Relaxed structures: KMgAgSe2

In KMgAgSe2, one Mg atom in 6 was replaced by Ca, Zn or Ga. All runs used one cell of 30 atoms, in which the atoms and the lattice relaxed.

KMgAgSe2 (C2/m), relaxed in r2SCAN (VASP):
{"group": "C2/m", "cell": {"a": 6.25, "b": 14.232, "c": 6.237, "beta": 90.02}, "sites": [["Ag", "4e", 0.25, 0.25, 0], ["K", "4i", 0.25, 0.5, 0.2401], ["Mg", "4h", 0, 0.25, 0.5], ["Se", "8j", 0.2499, 0.1348, 0.2968]]}

KMgAgSe2 (C2/m), relaxed in PBEsol (VASP):
{"group": "C2/m", "cell": {"a": 6.243, "b": 14.114, "c": 6.051, "beta": 90.04}, "sites": [["Ag", "4e", 0.25, 0.25, 0], ["K", "4i", 0.2499, 0.5, 0.2317], ["Mg", "4h", 0, 0.25, 0.5], ["Se", "8j", 0.2498, 0.1312, 0.2952]]}

Ca substituting for Mg in KMgAgSe2 (C2/m), 1 in 6, relaxed in r2SCAN (VASP):
{"group": "C2", "cell": {"a": 13.759, "b": 14.402, "c": 8.904, "beta": 105.4}, "sites": [["Ag", "4c", 0.0767, 0.7441, 0.665], ["Ag", "4c", 0.079, 0.2504, 0.6552], ["Ag", "4c", 0.2417, 0.2546, 0.9679], ["Ca", "2a", 0, 0.752, 0], ["K", "4c", 0.0032, 0.0089, 0.7385], ["K", "4c", 0.1584, 0.4948, 0.5747], ["K", "4c", 0.1714, 0.4953, 0.0635], ["Mg", "2a", 0, 0.2485, 0], ["Mg", "4c", 0.1687, 0.2502, 0.3162], ["Mg", "4c", 0.1716, 0.7505, 0.354], ["Se", "4c", 0.0166, 0.3631, 0.2299], ["Se", "4c", 0.0294, 0.6267, 0.255], ["Se", "4c", 0.153, 0.1367, 0.0835], ["Se", "4c", 0.1633, 0.873, 0.1352], ["Se", "4c", 0.1771, 0.1373, 0.5457], ["Se", "4c", 0.1818, 0.8641, 0.589]]}

Ca substituting for Mg in KMgAgSe2 (C2/m), 1 in 6, relaxed in PBEsol (VASP):
{"group": "C2", "cell": {"a": 13.44, "b": 14.268, "c": 8.794, "beta": 103.96}, "sites": [["Ag", "4c", 0.0741, 0.745, 0.6586], ["Ag", "4c", 0.0773, 0.25, 0.6517], ["Ag", "4c", 0.236, 0.2542, 0.9567], ["Ca", "2a", 0, 0.7513, 0], ["K", "4c", 0.0059, 0.0086, 0.7381], ["K", "4c", 0.1564, 0.4953, 0.5811], ["K", "4c", 0.1739, 0.4953, 0.0647], ["Mg", "2a", 0, 0.2476, 0], ["Mg", "4c", 0.17, 0.2505, 0.315], ["Mg", "4c", 0.171, 0.7508, 0.353], ["Se", "4c", 0.0157, 0.366, 0.2297], ["Se", "4c", 0.0282, 0.6239, 0.2545], ["Se", "4c", 0.1544, 0.1331, 0.0832], ["Se", "4c", 0.1624, 0.8757, 0.1326], ["Se", "4c", 0.1771, 0.1341, 0.5451], ["Se", "4c", 0.181, 0.8682, 0.5885]]}

Zn substituting for Mg in KMgAgSe2 (C2/m), 1 in 6, relaxed in r2SCAN (VASP):
{"group": "C2", "cell": {"a": 14.035, "b": 14.164, "c": 8.828, "beta": 109.51}, "sites": [["Ag", "4c", 0.0837, 0.7503, 0.6686], ["Ag", "4c", 0.0843, 0.2497, 0.6617], ["Ag", "4c", 0.2476, 0.75, 0.0037], ["K", "4c", 0.0029, 0.4976, 0.7489], ["K", "4c", 0.1657, 0.0007, 0.5869], ["K", "4c", 0.1682, 0.0018, 0.083], ["Mg", "2a", 0, 0.7502, 0], ["Mg", "4c", 0.163, 0.2498, 0.3227], ["Mg", "4c", 0.1677, 0.75, 0.3394], ["Se", "4c", 0.0093, 0.1376, 0.2242], ["Se", "4c", 0.0161, 0.8657, 0.2362], ["Se", "4c", 0.1465, 0.3624, 0.0849], ["Se", "4c", 0.1508, 0.6343, 0.1043], ["Se", "4c", 0.1805, 0.365, 0.5585], ["Se", "4c", 0.1847, 0.635, 0.5759], ["Zn", "2a", 0, 0.25, 0]]}

Zn substituting for Mg in KMgAgSe2 (C2/m), 1 in 6, relaxed in PBEsol (VASP):
{"group": "C2", "cell": {"a": 13.711, "b": 14.031, "c": 8.697, "beta": 108.18}, "sites": [["Ag", "4c", 0.0834, 0.2504, 0.6686], ["Ag", "4c", 0.085, 0.7494, 0.6597], ["Ag", "4c", 0.2457, 0.2501, 0.0037], ["K", "4c", 0.0055, 0.9972, 0.7455], ["K", "4c", 0.1628, 0.5009, 0.5904], ["K", "4c", 0.1712, 0.5018, 0.0807], ["Mg", "2a", 0, 0.2502, 0], ["Mg", "4c", 0.1629, 0.7498, 0.3212], ["Mg", "4c", 0.1676, 0.25, 0.3404], ["Se", "4c", 0.0075, 0.635, 0.223], ["Se", "4c", 0.0155, 0.3696, 0.2368], ["Se", "4c", 0.1468, 0.8653, 0.0816], ["Se", "4c", 0.151, 0.1302, 0.1053], ["Se", "4c", 0.1801, 0.8687, 0.5571], ["Se", "4c", 0.1842, 0.1312, 0.5778], ["Zn", "2a", 0, 0.7504, 0]]}

Zn substituting for Mg in KMgAgSe2 (C2/m), 1 in 6, relaxed in GAM (VASP):
{"group": "C2", "cell": {"a": 14.776, "b": 14.453, "c": 9.23, "beta": 110.64}, "sites": [["Ag", "4c", 0.0837, 0.7504, 0.6684], ["Ag", "4c", 0.0845, 0.2492, 0.6626], ["Ag", "4c", 0.2481, 0.7506, 0.0036], ["K", "4c", 0.0015, 0.4965, 0.2417], ["K", "4c", 0.1598, 0.0032, 0.087], ["K", "4c", 0.174, 0.0002, 0.5801], ["Mg", "2a", 0, 0.7505, 0], ["Mg", "4c", 0.1637, 0.2498, 0.3247], ["Mg", "4c", 0.1675, 0.7495, 0.3386], ["Se", "4c", 0.0119, 0.1421, 0.2259], ["Se", "4c", 0.0175, 0.8604, 0.2351], ["Se", "4c", 0.1472, 0.3584, 0.0898], ["Se", "4c", 0.1497, 0.6396, 0.1044], ["Se", "4c", 0.182, 0.3596, 0.5592], ["Se", "4c", 0.1857, 0.6399, 0.5741], ["Zn", "2a", 0, 0.2507, 0]]}

Ga substituting for Mg in KMgAgSe2 (C2/m), 1 in 6, relaxed in r2SCAN (VASP):
{"group": "C2", "cell": {"a": 14.056, "b": 14.216, "c": 8.88, "beta": 109.31}, "sites": [["Ag", "4c", 0.0825, 0.7508, 0.666], ["Ag", "4c", 0.0862, 0.248, 0.6573], ["Ag", "4c", 0.2441, 0.7521, 0.9989], ["Ga", "2a", 0, 0.2458, 0], ["K", "4c", 0.0021, 0.4991, 0.7474], ["K", "4c", 0.1637, 0.9993, 0.5885], ["K", "4c", 0.1681, 0.0015, 0.0825], ["Mg", "2a", 0, 0.7489, 0], ["Mg", "4c", 0.1644, 0.2507, 0.3284], ["Mg", "4c", 0.1675, 0.7503, 0.3368], ["Se", "4c", 0.0123, 0.1348, 0.2422], ["Se", "4c", 0.0158, 0.8646, 0.2336], ["Se", "4c", 0.1514, 0.3644, 0.0919], ["Se", "4c", 0.152, 0.6345, 0.1035], ["Se", "4c", 0.182, 0.3663, 0.5613], ["Se", "4c", 0.1841, 0.6364, 0.5733]]}

Ga substituting for Mg in KMgAgSe2 (C2/m), 1 in 6, relaxed in PBEsol (VASP):
{"group": "C2", "cell": {"a": 13.721, "b": 14.062, "c": 8.763, "beta": 107.76}, "sites": [["Ag", "4c", 0.0793, 0.2505, 0.6602], ["Ag", "4c", 0.0861, 0.7478, 0.6531], ["Ag", "4c", 0.2345, 0.253, 0.984], ["Ga", "2a", 0, 0.7442, 0], ["K", "4c", 0.005, 0.9988, 0.7445], ["K", "4c", 0.1612, 0.4984, 0.5914], ["K", "4c", 0.1715, 0.5028, 0.0807], ["Mg", "2a", 0, 0.2473, 0], ["Mg", "4c", 0.1639, 0.7516, 0.329], ["Mg", "4c", 0.1691, 0.2506, 0.3347], ["Se", "4c", 0.0109, 0.6325, 0.2414], ["Se", "4c", 0.0154, 0.3679, 0.2329], ["Se", "4c", 0.1495, 0.8658, 0.0875], ["Se", "4c", 0.1534, 0.1296, 0.103], ["Se", "4c", 0.1813, 0.8713, 0.5616], ["Se", "4c", 0.1839, 0.1336, 0.5726]]}

Ga substituting for Mg in KMgAgSe2 (C2/m), 1 in 6, relaxed in GAM (VASP):
{"group": "C2", "cell": {"a": 14.881, "b": 14.495, "c": 9.347, "beta": 110.74}, "sites": [["Ag", "4c", 0.0837, 0.7505, 0.6667], ["Ag", "4c", 0.0873, 0.2462, 0.6506], ["Ag", "4c", 0.2443, 0.7511, 0.0007], ["Ga", "2a", 0, 0.246, 0], ["K", "4c", 0.0067, 0.4987, 0.2458], ["K", "4c", 0.1629, 0.9998, 0.1061], ["K", "4c", 0.1716, 0.0006, 0.5892], ["Mg", "2a", 0, 0.7495, 0], ["Mg", "4c", 0.165, 0.7504, 0.337], ["Mg", "4c", 0.1668, 0.2514, 0.332], ["Se", "4c", 0.0129, 0.1453, 0.2365], ["Se", "4c", 0.0148, 0.8592, 0.2312], ["Se", "4c", 0.1479, 0.3558, 0.0912], ["Se", "4c", 0.15, 0.64, 0.1065], ["Se", "4c", 0.1851, 0.6412, 0.5711], ["Se", "4c", 0.1864, 0.3621, 0.5607]]}
